Relaxed structures: CuSb2GaTe5

Biaxial strain was applied to CuSb2GaTe5 in the (0001) plane. Positive strain is tensile. The atoms and the rest of the lattice relaxed, so that the only stress is the imposed one.

CuSb2GaTe5 (P3m1), +1.2% biaxial strain in the (0001) plane, relaxed in PBE+D3(BJ) (GPAW):
{"group": "P3m1", "cell": {"a": 4.179, "c": 16.097}, "sites": [["Cu", "1a", 0, 0, 0.8983], ["Ga", "1c", "2/3", "1/3", 0.0877], ["Sb", "1b", "1/3", "2/3", 0.3154], ["Sb", "1b", "1/3", "2/3", 0.694], ["Te", "1a", 0, 0, 0.1912], ["Te", "1a", 0, 0, 0.5848], ["Te", "1b", "1/3", "2/3", 0.989], ["Te", "1c", "2/3", "1/3", 0.4244], ["Te", "1c", "2/3", "1/3", 0.8153]]}

CuSb2GaTe5 (P3m1), +2.4% biaxial strain in the (0001) plane, relaxed in PBE+D3(BJ) (GPAW):
{"group": "P3m1", "cell": {"a": 4.228, "c": 15.883}, "sites": [["Cu", "1a", 0, 0, 0.8977], ["Ga", "1c", "2/3", "1/3", 0.0876], ["Sb", "1b", "1/3", "2/3", 0.3159], ["Sb", "1b", "1/3", "2/3", 0.6935], ["Te", "1a", 0, 0, 0.1919], ["Te", "1a", 0, 0, 0.5845], ["Te", "1b", "1/3", "2/3", 0.9886], ["Te", "1c", "2/3", "1/3", 0.4249], ["Te", "1c", "2/3", "1/3", 0.8153]]}

CuSb2GaTe5 (P3m1), +3.6% biaxial strain in the (0001) plane, relaxed in PBE+D3(BJ) (GPAW):
{"group": "P3m1", "cell": {"a": 4.278, "c": 15.661}, "sites": [["Cu", "1a", 0, 0, 0.8971], ["Ga", "1c", "2/3", "1/3", 0.0876], ["Sb", "1b", "1/3", "2/3", 0.3165], ["Sb", "1b", "1/3", "2/3", 0.6929], ["Te", "1a", 0, 0, 0.1928], ["Te", "1a", 0, 0, 0.5841], ["Te", "1b", "1/3", "2/3", 0.9883], ["Te", "1c", "2/3", "1/3", 0.4256], ["Te", "1c", "2/3", "1/3", 0.8152]]}

CuSb2GaTe5 (P3m1), +3.6% biaxial strain in the (0001) plane, other dimensions held, relaxed in PBE+D3(BJ) (GPAW):
{"group": "P3m1", "cell": {"a": 4.278, "c": 16.311}, "sites": [["Cu", "1a", 0, 0, 0.8982], ["Ga", "1c", "2/3", "1/3", 0.086], ["Sb", "1b", "1/3", "2/3", 0.3118], ["Sb", "1b", "1/3", "2/3", 0.6978], ["Te", "1a", 0, 0, 0.19], ["Te", "1a", 0, 0, 0.5921], ["Te", "1b", "1/3", "2/3", 0.9889], ["Te", "1c", "2/3", "1/3", 0.4175], ["Te", "1c", "2/3", "1/3", 0.8178]]}
